Crystal record: BaSrCa4O6 (C2/m)

This crystal was modelled from SrCa2O3 (P-3m1) by replacing 50% of the Sr by Ba in an ordered pattern.

Method
The geometry is from r2SCAN (VASP, 520 eV cutoff) under symmetry constraints. Single-point runs followed with the hybrid HSE06 (VASP). Values from PBEsol (GPAW) follow a separate relaxation.

Computing times, on virtual CPUs of a shared Intel Xeon server
Method | k-points | One run
r2SCAN (VASP) | 8×8×8 | not given
r2SCAN (GPAW) | 8×8×8 | 60 min on 8 CPUs
PBEsol (GPAW) | 8×8×8 | 14 min on 8 CPUs
HLE17 (VASP) | 8×8×8 | not given
HSE06 (VASP) | 4×4×4 | not given
One run is the wall time to compute the 12-atom cell from scratch, at fixed geometry with those k-points, plus any analysis of its bands, orbitals and charges, which differs between methods.

Structure
The crystal is monoclinic (C2/m). Its primitive cell in POSCAR format:
BaSrCa4O6
1.0
-3.5188 0 0
0 6.1101 0.0015
-1.7594 -3.0572 -8.6977
O Ca Ba Sr
6 4 1 1
Direct
0.2488 0.7459 0.5024
0.7512 0.2541 0.4976
0.4042 0.9195 0.1917
0.9085 0.4338 0.183
0.5958 0.0805 0.8083
0.0915 0.5662 0.817
0.1718 0.1636 0.6565
0.6719 0.6597 0.6562
0.8282 0.8364 0.3435
0.3281 0.3403 0.3438
0 0 0
0.5 0.5 0

Ba has 6 O at 2.63 to 2.65 Å; Sr has 6 O at 2.56 to 2.59 Å; Ca has 6 O at 2.41 to 2.49 Å.

Properties
Band gap (eV): r2SCAN gives 3.40, HSE06 gives 4.44, PBEsol gives 2.83
Formation energy (eV/atom): r2SCAN gives −3.073, PBEsol gives −2.844
Volume per atom (Å³): r2SCAN gives 15.58, PBEsol gives 15.31
Harmonic-mean hole mass (m_e): r2SCAN gives 1.01

In r2SCAN the gap is indirect; the valence edge is mainly O p; the conduction edge is mainly Ca d, Sr d and Ba d.

Stability
At 0 K, the machine-learned potential MACE-MPA-0 finds no imaginary vibration in a supercell of 48 atoms. Its r2SCAN energy of mixing from SrCa2O3 and BaCa2O3 in the P-3m1 structure is +8 meV/atom.